Crystal record: Cs6RbKAu4P4 (Cm)

Cs6RbKAu4P4 was built from Cs3KAu2P2 (Pm) by replacing 50% of the K by Rb in an ordered pattern.

How was it computed?
Our DFT code relaxed the cell in HSE06, with our DFT code's soft PAW datasets, plane waves to 420 eV, Gaussian smearing of 0.02 eV. A copy was also relaxed with r2SCAN (our DFT code) and the machine-learned potential PET-MAD-S 1.6.

Computing times, on virtual CPUs of a shared AMD EPYC server
Method | k-points | One run
HSE06 (our DFT code) | 4×3×3 | 2.1 min on 4 CPUs
HSE06 (VASP) | 2×2×2 | not given
r2SCAN (our DFT code) | 4×3×3 | 91 s on 2 CPUs
MS-B86bl (VASP) | 4×3×3 | not given
LAK (VASP) | 4×3×3 | not given
r2SCANh (our DFT code) | 2×2×2 | 69 s on 2 CPUs
PET-MAD-S 1.6 | n/a | under 1 s on 1 CPU
One run is the wall time to compute the 16-atom cell from scratch, at fixed geometry with those k-points, plus any analysis of its bands, orbitals and charges, which differs between methods. Semilocal runs correct the energies, forces and stresses of HSE06 (VASP) for a coarse k-mesh, and a single run's time leaves them out.

The formation energy's elemental references include orthorhombic P.

Where are the atoms?
The crystal is monoclinic (Cm). Its primitive cell in extended XYZ format, in Å:
16
Lattice="4.5435 0 6.1432 -2.1766 6.6997 6.1358 -2.1766 -6.6997 6.1358" pbc="T T T"
P 1.191 -0.047 4.59
P -0.986 0.047 10.726
P 1.295 3.35 14.217
P 1.269 -3.35 14.368
Rb 0.914 -3.35 10.551
K 0.833 3.35 10.541
Cs -4.291 -0.045 12.217
Cs -2.114 0.045 6.081
Cs -0.596 -0.016 14.37
Cs 1.58 0.016 8.234
Cs 0.067 -3.35 6.551
Cs 0.078 3.35 6.541
Au 0.1 1.648 3.281
Au -2.078 1.7 9.375
Au -2.076 -1.648 9.417
Au 0.098 -1.7 3.239

What is known of its stability?
At 0 K, PBEsol in our DFT code finds no imaginary vibration at the zone centre.

What does the calculation predict?
Property | HSE06 | r2SCAN | PET-MAD-S 1.6
Band gap (eV) | 1.37 | 0.96 | n/a
Formation energy (eV/atom) | −0.476 | −0.577 | −0.570
Volume per atom (Å³) | 34.54 | 34.02 | 33.86
Bulk modulus (GPa) | n/a | n/a | 19

In HSE06 the gap is nearly direct in this ordered cell; the valence edge is mainly P p and Au d; the conduction edge is mainly Cs d and Au p.